Relaxed structures: Nb12MoW3

Biaxial strain was applied to Nb12MoW3 in the (001) plane. Positive strain is tensile. The atoms and the rest of the lattice relaxed, so that the only stress is the imposed one.

Nb12MoW3 (I4/mmm), -1% biaxial strain in the (001) plane, relaxed in r2SCAN (VASP):
{"group": "I4/mmm", "cell": {"a": 9.137, "c": 6.57}, "sites": [["Mo", "2b", 0, 0, 0.5], ["Nb", "8h", 0.2491, 0.2491, 0], ["Nb", "16n", 0, 0.2497, 0.2507], ["W", "2a", 0, 0, 0], ["W", "4c", 0, 0.5, 0]]}

Nb12MoW3 (I4/mmm), -1% biaxial strain in the (001) plane, relaxed in PBEsol (VASP):
{"group": "I4/mmm", "cell": {"a": 9.058, "c": 6.521}, "sites": [["Mo", "2a", 0, 0, 0], ["Nb", "8h", 0.2493, 0.2493, 0.5], ["Nb", "16n", 0, 0.2497, 0.2493], ["W", "2b", 0, 0, 0.5], ["W", "4c", 0, 0.5, 0]]}

Nb12MoW3 (I4/mmm), -0.5% biaxial strain in the (001) plane, relaxed in r2SCAN (VASP):
{"group": "I4/mmm", "cell": {"a": 9.184, "c": 6.538}, "sites": [["Mo", "2a", 0, 0, 0], ["Nb", "8h", 0.2491, 0.2491, 0.5], ["Nb", "16n", 0, 0.2497, 0.2493], ["W", "2b", 0, 0, 0.5], ["W", "4c", 0, 0.5, 0]]}

Nb12MoW3 (I4/mmm), -0.5% biaxial strain in the (001) plane, relaxed in PBEsol (VASP):
{"group": "I4/mmm", "cell": {"a": 9.104, "c": 6.488}, "sites": [["Mo", "2b", 0, 0, 0.5], ["Nb", "8h", 0.2493, 0.2493, 0], ["Nb", "16n", 0, 0.2497, 0.2507], ["W", "2a", 0, 0, 0], ["W", "4c", 0, 0.5, 0]]}

Nb12MoW3 (I4/mmm), +0.5% biaxial strain in the (001) plane, relaxed in r2SCAN (VASP):
{"group": "I4/mmm", "cell": {"a": 9.276, "c": 6.471}, "sites": [["Mo", "2a", 0, 0, 0], ["Nb", "8h", 0.2491, 0.2491, 0.5], ["Nb", "16n", 0, 0.2498, 0.2493], ["W", "2b", 0, 0, 0.5], ["W", "4c", 0, 0.5, 0]]}

Nb12MoW3 (I4/mmm), +0.5% biaxial strain in the (001) plane, relaxed in PBEsol (VASP):
{"group": "I4/mmm", "cell": {"a": 9.195, "c": 6.422}, "sites": [["Mo", "2b", 0, 0, 0.5], ["Nb", "8h", 0.2493, 0.2493, 0], ["Nb", "16n", 0, 0.2497, 0.2506], ["W", "2a", 0, 0, 0], ["W", "4c", 0, 0.5, 0]]}

Nb12MoW3 (I4/mmm), +1% biaxial strain in the (001) plane, relaxed in r2SCAN (VASP):
{"group": "I4/mmm", "cell": {"a": 9.322, "c": 6.432}, "sites": [["Mo", "2b", 0, 0, 0.5], ["Nb", "8h", 0.2491, 0.2491, 0], ["Nb", "16n", 0, 0.2498, 0.2506], ["W", "2a", 0, 0, 0], ["W", "4c", 0, 0.5, 0]]}

Nb12MoW3 (I4/mmm), +1% biaxial strain in the (001) plane, relaxed in PBEsol (VASP):
{"group": "I4/mmm", "cell": {"a": 9.241, "c": 6.385}, "sites": [["Mo", "2b", 0, 0, 0.5], ["Nb", "8h", 0.2493, 0.2493, 0], ["Nb", "16n", 0, 0.2497, 0.2506], ["W", "2a", 0, 0, 0], ["W", "4c", 0, 0.5, 0]]}

Nb12MoW3 (I4/mmm), +1% biaxial strain in the (001) plane, other dimensions held, relaxed in r2SCAN (VASP):
{"group": "I4/mmm", "cell": {"a": 9.322, "c": 6.506}, "sites": [["Mo", "2a", 0, 0, 0], ["Nb", "8h", 0.2491, 0.2491, 0.5], ["Nb", "16n", 0, 0.2498, 0.2494], ["W", "2b", 0, 0, 0.5], ["W", "4c", 0, 0.5, 0]]}

Nb12MoW3 (I4/mmm), +1% biaxial strain in the (001) plane, other dimensions held, relaxed in PBEsol (VASP):
{"group": "I4/mmm", "cell": {"a": 9.241, "c": 6.456}, "sites": [["Mo", "2b", 0, 0, 0.5], ["Nb", "8h", 0.2492, 0.2492, 0], ["Nb", "16n", 0, 0.2498, 0.2506], ["W", "2a", 0, 0, 0], ["W", "4c", 0, 0.5, 0]]}
